In3Bi2SbS6 (Cm)

In3Bi2SbS6 was built from InBiS2 (R3m) by replacing 33.3% of the Bi by Sb in an ordered pattern.

Structure relaxed by r2SCAN+rVV10 in our DFT code. Also run on that structure: G0W0@HSE06 (VASP). Relaxed separately: rVV10 (our DFT code).

Computing times, on virtual CPUs of a shared Intel Xeon server
Method | k-points | One run
r2SCAN+rVV10 (our DFT code) | 5×5×4 | 2.1 min on 2 CPUs
rVV10 (our DFT code) | 5×5×4 | 2.3 min on 1 CPU
r2SCAN+rVV10+SOC (our DFT code) | 5×5×4 | 2.5 min on 4 CPUs
HSE06 (our DFT code) | 3×3×2 | 1.9 min on 1 CPU
RS-DDH (VASP) | 3×3×2 | not given
G0W0@HSE06 (VASP) | 2×2×2 | not given
evGW0@r2SCAN (VASP) | 2×2×2 | not given
One run is the wall time to compute the 12-atom cell from scratch, at fixed geometry with those k-points, plus any analysis of its bands, orbitals and charges, which differs between methods. One run of RS-DDH (VASP) leaves out the run for its permittivity.

The G0W0@HSE06 k-mesh misses a band edge, which was reached by a step of 0.14 eV along the r2SCAN+rVV10 bands. Spin-orbit coupling is left out of the properties listed below, though the crystal holds Bi and Sb. The formation energy's elemental references include the S8 molecule.

Monoclinic, Cm (No. 8), with a = 7.003 Å, b = 12.182 Å, c = 7.864 Å, β = 107.5°
S 2a (0.366, 0, 0.202), 4b (0.419, 0.3462, 0.193), 4b (0.109, 0.1902, 0.768), 2a (0.543, 0, 0.761)
In 4b (0.196, 0.3522, 0.540), 2a (0.133, 0, 0.534)
Sb 2a (0.009, 0, 0.016)
Bi 4b (0.000, 0.3336, 0.994)

At 0 K, rVV10 finds no imaginary vibration at the zone centre.

Property | r2SCAN+rVV10 | G0W0@HSE06 | rVV10
Band gap (eV) | 1.06 | 1.38 | 0.60
Formation energy (eV/atom) | −0.428 | n/a | −0.461
Volume per atom (Å³) | 26.66 | n/a | 27.59
Bulk modulus (GPa) | 31 | n/a | 31

The self-consistent evGW0@r2SCAN in the program VASP gives a band gap of 1.36 eV. VdW-DF2 in the program VASP disagrees on the volume per atom, giving 30.64 Å³. Local-orbital LDA in the program CP2K disagrees on the volume per atom, giving 24.72 Å³.